Relaxed structures: Ti2ZnN

In Ti2ZnN, every Ti atom was replaced by Sn or Hf. Each began in the structure of Ti2ZnN, and the atoms and the lattice relaxed within its symmetry.

Ti2ZnN (P63/mmc), relaxed in vdW-DF-cx (VASP):
{"group": "P6_3/mmc", "cell": {"a": 2.995, "c": 13.247}, "sites": [["N", "2a", 0, 0, 0], ["Ti", "4f", "1/3", "2/3", 0.5846], ["Zn", "2c", "1/3", "2/3", 0.25]]}

Ti2ZnN (P63/mmc), relaxed in AM05 (SIESTA):
{"group": "P6_3/mmc", "cell": {"a": 2.975, "c": 13.263}, "sites": [["N", "2a", 0, 0, 0], ["Ti", "4f", "1/3", "2/3", 0.5847], ["Zn", "2c", "1/3", "2/3", 0.25]]}

Sn2ZnN (P63/mmc), unstable to distortion according to a learned potential, relaxed in PBEsol (our DFT code):
{"group": "P6_3/mmc", "cell": {"a": 3.371, "c": 14.378}, "sites": [["N", "2a", 0, 0, 0], ["Sn", "4f", "1/3", "2/3", 0.6], ["Zn", "2c", "1/3", "2/3", 0.25]]}

Sn2ZnN (P63/mmc), unstable to distortion according to a learned potential, relaxed in vdW-DF-cx (VASP):
{"group": "P6_3/mmc", "cell": {"a": 3.379, "c": 14.54}, "sites": [["N", "2a", 0, 0, 0], ["Sn", "4f", "1/3", "2/3", 0.5994], ["Zn", "2c", "1/3", "2/3", 0.25]]}

Sn2ZnN (P63/mmc), unstable to distortion according to a learned potential, relaxed in r2SCAN+SOC (our DFT code):
{"group": "P6_3/mmc", "cell": {"a": 3.409, "c": 14.199}, "sites": [["N", "2a", 0, 0, 0], ["Sn", "4f", "1/3", "2/3", 0.601], ["Zn", "2c", "1/3", "2/3", 0.25]]}

Sn2ZnN (P63/mmc), unstable to distortion according to a learned potential, relaxed in HSE06 (our DFT code):
{"group": "P6_3/mmc", "cell": {"a": 3.382, "c": 14.583}, "sites": [["N", "2a", 0, 0, 0], ["Sn", "4f", "1/3", "2/3", 0.5984], ["Zn", "2c", "1/3", "2/3", 0.25]]}

Hf2ZnN (P63/mmc), relaxed in SOGGA (VASP):
{"group": "P6_3/mmc", "cell": {"a": 3.188, "c": 13.741}, "sites": [["Hf", "4f", "1/3", "2/3", 0.5889], ["N", "2a", 0, 0, 0], ["Zn", "2c", "1/3", "2/3", 0.25]]}

Hf2ZnN (P63/mmc), relaxed in vdW-DF-cx (VASP):
{"group": "P6_3/mmc", "cell": {"a": 3.204, "c": 13.771}, "sites": [["Hf", "4f", "1/3", "2/3", 0.5893], ["N", "2a", 0, 0, 0], ["Zn", "2c", "1/3", "2/3", 0.25]]}

Hf2ZnN (P63/mmc), relaxed in r2SCAN+SOC (our DFT code):
{"group": "P6_3/mmc", "cell": {"a": 3.217, "c": 13.827}, "sites": [["Hf", "4f", "1/3", "2/3", 0.5894], ["N", "2a", 0, 0, 0], ["Zn", "2c", "1/3", "2/3", 0.25]]}

Hf2ZnN (P63/mmc), relaxed in HSE06 (our DFT code):
{"group": "P6_3/mmc", "cell": {"a": 3.228, "c": 13.952}, "sites": [["Hf", "4f", "1/3", "2/3", 0.5877], ["N", "2a", 0, 0, 0], ["Zn", "2c", "1/3", "2/3", 0.25]]}

Sn2ZnN (P63/mmc), held on the lattice of Ti2ZnN, relaxed in vdW-DF-cx (VASP):
{"group": "P6_3/mmc", "cell": {"a": 2.995, "c": 13.246}, "sites": [["N", "2a", 0, 0, 0], ["Sn", "4f", "1/3", "2/3", 0.6068], ["Zn", "2c", "1/3", "2/3", 0.25]]}

Sn2ZnN (P63/mmc), held on the lattice of Ti2ZnN, relaxed in r2SCAN+SOC (our DFT code):
{"group": "P6_3/mmc", "cell": {"a": 3.004, "c": 13.318}, "sites": [["N", "2a", 0, 0, 0], ["Sn", "4f", "1/3", "2/3", 0.6064], ["Zn", "2c", "1/3", "2/3", 0.25]]}

Sn2ZnN (P63/mmc), held on the lattice of Ti2ZnN, relaxed in HSE06 (our DFT code):
{"group": "P6_3/mmc", "cell": {"a": 2.996, "c": 13.368}, "sites": [["N", "2a", 0, 0, 0], ["Sn", "4f", "1/3", "2/3", 0.6055], ["Zn", "2c", "1/3", "2/3", 0.25]]}
